Crystal record: Ca5Fe17Ge8 (Amm2)

The starting structure is that of Ca5Ni17Ge8 (Amm2), with Ni replaced by Fe.

Method
VASP relaxed the atoms and the lattice in PBE, with PBE PAW potentials (Ca_pv, Fe_pv, Ge_d), a 520 eV cutoff, Gaussian smearing of 0.1 eV and 7×3×3 k-points along the computed cell's own vectors. The spins are collinear and spin–orbit coupling is left out, so no moment has an orbital part. An atom's moment is the part within a sphere round it, so the atoms' moments needn't add up to the cell's. In a test, such moments on V to Ni lay typically 0.2 to 0.4 μB from measured ordered moments.

Computing times, on virtual CPUs of a shared Intel Xeon server
Method | k-points | Work | Runs | Total CPU time
PBE (VASP) | 7×3×3 | 1 cell of 30 atoms, relaxed | 5 | 17 h
A total includes any relaxation, mostly from another method's geometry, and further runs for band edges, spin states, other properties or references, whose cells and meshes can differ.

The PBE formation energy is against the pure elements, each relaxed by the same method, and has no fitted corrections. In a test on known compounds, such values lay typically 0.05 eV per atom from measured enthalpies, and over 0.18 in one case of ten. It doesn't show whether the crystal is stable against other compounds.

Results
Net spin moment of the 30-atom cell: PBE gives 32.91 μB
Formation energy: PBE gives −0.139 eV/atom
Volume: PBE gives 15.99 Å³ per atom

In PBE the state given has parallel spins, and no gap or one of under 0.1 eV. Its spins started with sizes of 3 μB on Fe. The crystal was relaxed from a start with parallel spins. No other order was tried, so the true one is left open. The relaxation kept the symmetry of the atoms and their starting spins. Any distortions of under 0.02 Å were then averaged out.

Structure
The crystal is orthorhombic, Amm2 (No. 38), with a = 4.054 Å, b = 26.041 Å, c = 9.088 Å. These and the sites are of the conventional cell, and the computed one has 30 atoms.

Element | Site | Position | Spin moment in PBE (μB)
Ca | 4d | 0, 0.3981, 0.2114 | −0.09
Ca | 4e | 1/2, 0.3101, 0.4741 | −0.08
Ca | 2b | 1/2, 0, 0.2109 | −0.16
Fe | 4d | 0, 0.1632, 0.2354 | 2.24
Fe | 4d | 0, 0.2019, 0.4769 | 2.35
Fe | 4d | 0, 0.0859, 0.3701 | 2.21
Fe | 4e | 1/2, 0.4421, 0.4518 | 1.78
Fe | 4e | 1/2, 0.1110, 0.2076 | 2.01
Fe | 4e | 1/2, 0.2121, 0.3039 | 2.02
Fe | 4e | 1/2, 0.2901, 0.1282 | 1.79
Fe | 4e | 1/2, 0.0475, 0.4976 | 1.76
Fe | 2a | 0, 0, 0.9274 | 2.14
Ge | 4d | 0, 0.0842, 0.0727 | −0.08
Ge | 4d | 0, 0.2597, 0.2332 | −0.07
Ge | 4e | 1/2, 0.1379, 0.4686 | −0.06
Ge | 2a | 0, 0, 0.4717 | −0.08
Ge | 2b | 1/2, 0, 0.7436 | −0.10